Sr3O2Se (P-3m1)

Sr3O2Se was modelled from Eu3O2S (P-3m1; itself made from EuO by substitution) by replacing Eu by Sr, then replacing S by Se.

Method
Structure relaxed by PBEsol in the program VASP. Also run on that structure: G0W0@LDA (ABINIT) and mBJ (VASP). Relaxed separately: the machine-learned potential MACE-MPA-0+D3(BJ).

Computing times, on virtual CPUs of a shared AMD EPYC server
Method | k-points | One run
PBEsol (VASP) | 7×7×3 | not given
mBJ (VASP) | 7×7×3 | not given
HSE06@PBE (GPAW) | 4×4×2 | 1.9 min on 2 CPUs
G0W0@LDA (ABINIT) | 3×3×1 | not given
MACE-MPA-0+D3(BJ) | n/a | under 1 s on 1 CPU
One run is the wall time to compute the 6-atom cell from scratch, at fixed geometry with those k-points, plus any analysis of its bands, orbitals and charges, which differs between methods.

The G0W0@LDA k-mesh misses a band edge, which was reached by a step of 0.48 eV along the PBEsol bands.

Structure
The crystal is trigonal (P-3m1). Its primitive cell in extended XYZ format, in Å:
6
Lattice="3.8527 0 0 -1.9263 3.3365 0 0 0 9.6293" pbc="T T T"
O 0 2.224 8.207
O 1.926 1.112 1.422
Se 0 0 4.815
Sr 0 0 0
Sr 1.926 1.112 6.787
Sr 0 2.224 2.842

Stability
At 0 K, PBEsol finds no imaginary vibration at the zone centre.

Properties
Property | Method and value
Band gap (eV) | PBEsol gives 1.49, G0W0@LDA gives 2.86, mBJ gives 2.92
Formation energy (eV/atom) | PBEsol gives −2.442, MACE-MPA-0+D3(BJ) gives −2.568
Volume per atom (Å³) | PBEsol gives 20.63, MACE-MPA-0+D3(BJ) gives 21.11
Mean static permittivity | PBEsol gives 19.9
Bulk modulus (GPa) | PBEsol gives 70, MACE-MPA-0+D3(BJ) gives 63
Harmonic-mean electron mass (m_e) | PBEsol gives 0.444, mBJ gives 0.524
Harmonic-mean hole mass (m_e) | PBEsol gives 0.58, mBJ gives 0.78
Long-wavelength refractive index | PBEsol gives 2.20
Shear modulus (GPa) | PBEsol gives 42, MACE-MPA-0+D3(BJ) gives 34
Debye temperature from elasticity (K) | PBEsol gives 350, MACE-MPA-0+D3(BJ) gives 314

In PBEsol the gap is indirect; the valence edge is mainly Se p; the conduction edge is mainly Sr d.